Cd2In3GaO8 (R-3m)

This crystal was modelled from CdIn2O4 (Fd-3m) by replacing 25% of the In by Ga in an ordered pattern.

Method
The geometry is from PBE (our DFT code, 420 eV cutoff) under symmetry constraints. Single-point runs followed with the hybrid HSE06@PBE (GPAW). Values from the machine-learned potential MACE-MPA-0+D3(BJ) follow a separate relaxation.

Computing times, on virtual CPUs of a shared Intel Xeon (Granite Rapids) server
Method | k-points | One run
PBE (our DFT code) | 5×5×5 | 78 s on 1 CPU
HSE06@PBE (GPAW) | 3×3×3 | not given
MACE-MPA-0+D3(BJ) | n/a | under 1 s on 1 CPU
One run is the wall time to compute the 14-atom cell from scratch, at fixed geometry with those k-points, plus any analysis of its bands, orbitals and charges, which differs between methods.

Properties
Band gap (eV): PBE gives 0.96, HSE06@PBE gives 2.33
Formation energy (eV/atom): PBE gives −1.466, MACE-MPA-0+D3(BJ) gives −1.700
Volume per atom (Å³): PBE gives 13.77, MACE-MPA-0+D3(BJ) gives 13.52
Bulk modulus (GPa): PBE gives 130, MACE-MPA-0+D3(BJ) gives 136
Harmonic-mean electron mass (m_e): PBE gives 0.155

In PBE the gap is nearly direct; the valence edge is mainly O p; the conduction edge is mainly Cd s, O s and In s.

Stability
At 0 K, PBE finds no imaginary vibration at the zone centre. Its PBE energy of mixing from CdIn2O4 and CdGa2O4 in the Fd-3m structure is +14 meV/atom.

Structure
The crystal is trigonal (R-3m). Its primitive cell in fractional coordinates:
a, b, c = 6.439, 6.531, 6.531 Å; α, β, γ = 60°, 59.53°, 59.53°
O 0.3798 0.3505 0.3505
O 0.3353 0.8882 0.8882
O 0.8702 0.8995 0.3308
O 0.8702 0.3308 0.8995
O 0.3798 0.3505 0.9192
O 0.3798 0.9192 0.3505
O 0.8702 0.8995 0.8995
O 0.9147 0.3618 0.3618
Cd 0.7533 0.7489 0.7489
Cd 0.4967 0.5011 0.5011
Ga 0.625 0.125 0.125
In 0.125 0.125 0.125
In 0.125 0.625 0.125
In 0.125 0.125 0.625